Crystal record: Ti2V (P-6m2)

The starting structure is that of Ti (P6/mmm), with 1/3 of the Ti replaced by V in one ordered arrangement.

Structure relaxed by PBEsol in the program VASP. Also run on that structure: r2SCAN (VASP). Relaxed separately: the machine-learned potential SevenNet-0.

Computing times, on virtual CPUs of a shared server
Method | k-points | Work | Runs | Total CPU time
PBEsol (VASP) | 9×9×13 | 5 cells of 3 atoms, relaxed | 32 | 51 min
r2SCAN (VASP) | 9×9×13 | 5 cells of 3 atoms, fixed geometry | 10 | 34 min
SevenNet-0 | n/a | 5 cells of 3 atoms, relaxed, some with phonons and elastic constants | 68 | under 20 s
This crystal was computed as one of a series. A total includes any relaxation, mostly from another method's geometry, and further runs for band edges, spin states, other properties or references, whose cells and meshes can differ.

A machine-learned potential finds that this structure, once disturbed, distorts and gains at least 10 meV per atom. The Fermi velocity is from interpolated bands, which at times puts it 10 to 20% too low. The density of states is a broadened average over interpolated bands, and can be 20% or more from the value at the Fermi level itself.

The crystal is hexagonal (P-6m2). Its primitive cell in POSCAR format:
Ti2V
1.0
4.444 0 0
-2.222 3.8487 0
0 0 2.6831
Ti V
2 1
Direct
0 0 0
0.3333 0.6667 0.5
0.6667 0.3333 0.5

Property | PBEsol | SevenNet-0 | r2SCAN
Formation energy (eV/atom) | 0.090 | 0.094 | n/a
Volume per atom (Å³) | 15.30 | 15.85 | n/a
Bulk modulus (GPa) | n/a | 114 | n/a
Density of states at E_F (states/eV per atom) | 1.41 | n/a | 1.29
Mean Fermi velocity (10⁵ m/s) | 2.2 | n/a | 2.3

It has no band gap in PBEsol, and the states at the Fermi level are mainly Ti d and V d.

At 0 K, SevenNet-0 finds it unstable, with imaginary vibration at the zone centre (down to 94i cm⁻¹). In PBEsol it is unstable against its elements.